Relaxed structures: In3AlP3As

One point defect at a time was put into In3AlP3As: P-on-As antisite; In vacancy (site 1 of 3). The perfect cell has 32 atoms. Its lattice was held, and the atoms relaxed.

In3AlP3As (Pm), relaxed in PBE (GPAW):
{"group": "Pm", "cell": {"a": 6.82, "b": 4.164, "c": 7.192, "beta": 90.1}, "sites": [["Al", "1a", 0.497, 0, 0.8404], ["As", "1b", 0.6168, 0.5, 0.6822], ["In", "1a", 0.9971, 0, 0.1614], ["In", "1b", 0.0082, 0.5, 0.6711], ["In", "1b", 0.4966, 0.5, 0.3274], ["P", "1a", 0.1458, 0, 0.834], ["P", "1a", 0.619, 0, 0.1516], ["P", "1b", 0.1196, 0.5, 0.3319]]}

A neutral P-on-As antisite in In3AlP3As (Pm), 32-atom cell, relaxed in PBE (GPAW):
32
Lattice="-6.8142 0 -7.1864 6.8262 0 -7.1977 6.8202 -8.3271 -0.0056" pbc="T T T"
P 4.235 -4.18 -13.312
In 6.817 -8.323 -13.223
In 3.386 -6.245 -12.024
P 0.83 -2.084 -12
In 3.404 -2.092 -12.04
In 6.873 -6.245 -9.561
In 0.067 -2.074 -9.558
As 4.206 -6.245 -9.475
As -2.608 -2.092 -9.473
As 4.212 -2.071 -9.479
P 7.839 -8.317 -8.398
Al 10.242 -8.268 -8.38
P 0.984 -4.17 -8.391
P 7.839 -4.173 -8.398
Al 3.383 -4.162 -8.334
Al -3.437 -0.001 -8.329
P 4.227 -8.32 -6.094
P 11.05 -8.311 -6.126
P 4.227 -4.17 -6.094
In 6.81 -8.326 -6.045
In -0.01 -4.168 -6.025
In 6.81 -4.165 -6.045
P 0.835 -6.245 -4.794
In 3.411 -6.245 -4.785
P 7.622 -6.245 -4.8
P 0.824 -2.079 -4.808
In 3.398 -2.071 -4.848
In 6.816 -6.245 -2.367
In 0.061 -2.09 -2.366
P 4.206 -6.245 -2.29
P 7.798 -8.32 -1.204
Al 3.416 -4.223 -1.182

A neutral In vacancy (site 1 of 3) in In3AlP3As (Pm), 32-atom cell, spin-polarized, relaxed in PBE (GPAW):
31
Lattice="-6.8142 0 -7.1864 6.8262 0 -7.1977 6.8202 -8.3271 -0.0056" pbc="T T T"
In 6.828 -8.298 -13.326
P 4.237 -4.178 -13.272
In 3.286 -6.245 -12.014
P 0.826 -2.063 -12.028
In 3.404 -2.068 -12.036
In 6.88 -6.245 -9.574
As 4.223 -6.245 -9.488
As -2.591 -2.07 -9.473
In 0.099 -2.139 -9.547
As 4.229 -2.094 -9.479
P 0.961 -4.316 -8.502
P 7.835 -8.325 -8.372
P 7.835 -4.165 -8.372
Al 3.341 -8.318 -8.347
Al 3.341 -4.173 -8.347
Al 3.421 -0.01 -8.325
P 4.246 -8.324 -6.122
P 11.051 -8.313 -6.086
In 0.002 -4.193 -6.128
P 4.246 -4.166 -6.123
In 6.843 -8.252 -5.973
In 6.843 -4.238 -5.973
P 0.835 -6.245 -4.818
In 3.416 -6.245 -4.844
P 0.82 -2.101 -4.836
In 3.398 -2.095 -4.844
P 7.55 -6.245 -4.538
In 0.093 -2.025 -2.355
As 4.207 -6.245 -2.291
P 7.776 -8.174 -1.315
Al 3.415 -4.154 -1.132
